Relaxed structures: NiAg2Zn5

One point defect at a time was put into NiAg2Zn5: Ni vacancy; Zn vacancy (12-fold site); Zn vacancy (13-fold site). The perfect cell has 32 atoms. Its lattice was held, and the atoms relaxed.

NiAg2Zn5 (I4/mmm), relaxed in r2SCAN+rVV10:
{"group": "I4/mmm", "cell": {"a": 4.003, "c": 13.848}, "sites": [["Ag", "4e", 0, 0, 0.2445], ["Ni", "2a", 0, 0, 0], ["Zn", "2b", 0, 0, 0.5], ["Zn", "8g", 0, 0.5, 0.1132]]}

A neutral Ni vacancy in NiAg2Zn5 (I4/mmm), 32-atom cell, relaxed in r2SCAN:
{"group": "C2/m", "cell": {"a": 11.373, "b": 11.373, "c": 7.524, "beta": 112.2}, "sites": [["Ag", "4i", 0.1167, 0, 0.4742], ["Ag", "4i", 0.1266, 0.5, 0.498], ["Ag", "8j", 0.127, 0.2481, 0.5079], ["Ni", "2b", 0, 0.5, 0], ["Ni", "4e", 0.25, 0.25, 0], ["Zn", "4g", 0, 0.2586, 0], ["Zn", "4i", 0.2406, 0.5, 0.9957], ["Zn", "8j", 0.0655, 0.3743, 0.7664], ["Zn", "8j", 0.0717, 0.1233, 0.7838], ["Zn", "8j", 0.178, 0.1256, 0.2176], ["Zn", "8j", 0.1843, 0.3766, 0.2321]]}

A neutral Ni vacancy in NiAg2Zn5 (I4/mmm), 32-atom cell, relaxed in PBEsol:
{"group": "C2/m", "cell": {"a": 11.302, "b": 11.302, "c": 7.486, "beta": 112.18}, "sites": [["Ag", "4i", 0.1172, 0, 0.4761], ["Ag", "4i", 0.1268, 0.5, 0.4986], ["Ag", "8j", 0.127, 0.2481, 0.5078], ["Ni", "2b", 0, 0.5, 0], ["Ni", "4e", 0.25, 0.25, 0], ["Zn", "4g", 0, 0.259, 0], ["Zn", "4i", 0.2403, 0.5, 0.9959], ["Zn", "8j", 0.065, 0.3743, 0.7645], ["Zn", "8j", 0.071, 0.1231, 0.7822], ["Zn", "8j", 0.178, 0.1253, 0.2189], ["Zn", "8j", 0.1848, 0.3766, 0.2341]]}

A neutral Ni vacancy in NiAg2Zn5 (I4/mmm), 32-atom cell, relaxed in r2SCAN+rVV10:
{"group": "C2/m", "cell": {"a": 11.321, "b": 11.321, "c": 7.48, "beta": 112.23}, "sites": [["Ag", "4i", 0.1174, 0, 0.4767], ["Ag", "4i", 0.1266, 0.5, 0.4982], ["Ag", "8j", 0.1271, 0.2482, 0.508], ["Ni", "2b", 0, 0.5, 0], ["Ni", "4e", 0.25, 0.25, 0], ["Zn", "4g", 0, 0.2585, 0], ["Zn", "4i", 0.2406, 0.5, 0.9957], ["Zn", "8j", 0.0654, 0.3742, 0.7661], ["Zn", "8j", 0.0711, 0.123, 0.7837], ["Zn", "8j", 0.1776, 0.1251, 0.2177], ["Zn", "8j", 0.1843, 0.3765, 0.2324]]}

A neutral Zn vacancy (12-fold site) in NiAg2Zn5 (I4/mmm), 32-atom cell, relaxed in r2SCAN:
{"group": "C2/m", "cell": {"a": 11.373, "b": 11.373, "c": 7.524, "beta": 112.2}, "sites": [["Ag", "4i", 0.1234, 0, 0.5043], ["Ag", "4i", 0.1355, 0.5, 0.5253], ["Ag", "8j", 0.1216, 0.2469, 0.4855], ["Ni", "4g", 0, 0.2639, 0], ["Ni", "4i", 0.2344, 0.5, 0.9938], ["Zn", "2b", 0, 0.5, 0], ["Zn", "4e", 0.25, 0.25, 0], ["Zn", "8j", 0.0651, 0.3732, 0.7649], ["Zn", "8j", 0.0683, 0.1161, 0.7986], ["Zn", "8j", 0.1627, 0.1163, 0.1964], ["Zn", "8j", 0.1855, 0.3757, 0.2344]]}

A neutral Zn vacancy (12-fold site) in NiAg2Zn5 (I4/mmm), 32-atom cell, relaxed in PBEsol:
{"group": "C2/m", "cell": {"a": 11.302, "b": 11.302, "c": 7.486, "beta": 112.18}, "sites": [["Ag", "4i", 0.1235, 0, 0.5054], ["Ag", "4i", 0.1356, 0.5, 0.5245], ["Ag", "8j", 0.1217, 0.2467, 0.4859], ["Ni", "4g", 0, 0.2643, 0], ["Ni", "4i", 0.2341, 0.5, 0.9944], ["Zn", "2b", 0, 0.5, 0], ["Zn", "4e", 0.25, 0.25, 0], ["Zn", "8j", 0.0648, 0.3732, 0.7628], ["Zn", "8j", 0.0677, 0.1161, 0.797], ["Zn", "8j", 0.1634, 0.1163, 0.1984], ["Zn", "8j", 0.1859, 0.3755, 0.2364]]}

A neutral Zn vacancy (12-fold site) in NiAg2Zn5 (I4/mmm), 32-atom cell, relaxed in r2SCAN+rVV10:
{"group": "C2/m", "cell": {"a": 11.321, "b": 11.321, "c": 7.48, "beta": 112.23}, "sites": [["Ag", "4i", 0.1236, 0, 0.5051], ["Ag", "4i", 0.1352, 0.5, 0.5243], ["Ag", "8j", 0.1219, 0.2469, 0.4866], ["Ni", "4g", 0, 0.2638, 0], ["Ni", "4i", 0.2345, 0.5, 0.9942], ["Zn", "2b", 0, 0.5, 0], ["Zn", "4e", 0.25, 0.25, 0], ["Zn", "8j", 0.065, 0.3732, 0.7643], ["Zn", "8j", 0.0679, 0.1161, 0.798], ["Zn", "8j", 0.1633, 0.1164, 0.1977], ["Zn", "8j", 0.1854, 0.3756, 0.2348]]}

A neutral Zn vacancy (13-fold site) in NiAg2Zn5 (I4/mmm), 32-atom cell, relaxed in r2SCAN:
{"group": "C2", "cell": {"a": 11.373, "b": 11.373, "c": 7.524, "beta": 112.2}, "sites": [["Ag", "4c", 0.1217, 0.0013, 0.9855], ["Ag", "4c", 0.1217, 0.4951, 0.9855], ["Ag", "4c", 0.1235, 0.2482, 0.0043], ["Ag", "4c", 0.1355, 0.7482, 0.0253], ["Ni", "2b", 0, 0.512, 0.5], ["Ni", "2b", 0, 0.9843, 0.5], ["Ni", "4c", 0.2344, 0.7482, 0.4938], ["Zn", "2b", 0, 0.7482, 0.5], ["Zn", "4c", 0.0651, 0.875, 0.2649], ["Zn", "4c", 0.0651, 0.6214, 0.2649], ["Zn", "4c", 0.0683, 0.1321, 0.2986], ["Zn", "4c", 0.0683, 0.3643, 0.2985], ["Zn", "4c", 0.1627, 0.3644, 0.6964], ["Zn", "4c", 0.1627, 0.1319, 0.6964], ["Zn", "4c", 0.1855, 0.6239, 0.7344], ["Zn", "4c", 0.1855, 0.8724, 0.7344], ["Zn", "4c", 0.2499, 0.9981, 0.4999]]}

A neutral Zn vacancy (13-fold site) in NiAg2Zn5 (I4/mmm), 32-atom cell, relaxed in PBEsol:
31
Lattice="1.9979 1.9979 6.9319 0 7.9914 0 -7.9914 0 0" pbc="T T T"
Zn -5.909 4.154 1.325
Zn 0.225 6.014 1.324
Zn -4.055 6.012 1.356
Zn -5.911 7.869 1.356
Zn -3.941 1.98 1.588
Zn 0.072 1.976 1.593
Zn -1.956 4.002 1.594
Zn -1.952 7.982 1.587
Ag 0.1 4.031 3.245
Ag -3.96 4.02 3.318
Ag 0.089 7.963 3.316
Ag -3.954 7.969 3.378
Ag -5.901 1.973 3.514
Ag -5.906 6.016 3.452
Ag -1.958 6.022 3.512
Ag -1.969 1.962 3.585
Zn 0.086 1.99 5.237
Zn -5.919 4.014 5.243
Zn -1.939 4.018 5.236
Zn 0.082 6.004 5.242
Zn -3.952 1.838 5.506
Zn -3.95 6.118 5.474
Zn -5.807 7.973 5.474
Zn -2.092 7.971 5.505
Ni -1.818 2.114 6.842
Ni 1.948 2.112 6.881
Zn -3.929 3.996 6.88
Zn 0.064 3.996 6.881
Ni -1.819 5.879 6.881
Ni 1.946 5.878 6.92
Zn 0.065 7.99 6.882

A neutral Zn vacancy (13-fold site) in NiAg2Zn5 (I4/mmm), 32-atom cell, relaxed in r2SCAN+rVV10:
{"group": "C2/m", "cell": {"a": 11.321, "b": 11.321, "c": 7.48, "beta": 112.23}, "sites": [["Ag", "4i", 0.1236, 0.5, 0.0051], ["Ag", "4i", 0.1352, 0, 0.0243], ["Ag", "8j", 0.1219, 0.2531, 0.9866], ["Ni", "4h", 0, 0.2362, 0.5], ["Ni", "4i", 0.2345, 0, 0.4942], ["Zn", "2c", 0, 0, 0.5], ["Zn", "4f", 0.25, 0.25, 0.5], ["Zn", "8j", 0.065, 0.1268, 0.2643], ["Zn", "8j", 0.0679, 0.3839, 0.298], ["Zn", "8j", 0.1633, 0.3836, 0.6977], ["Zn", "8j", 0.1854, 0.1244, 0.7348]]}
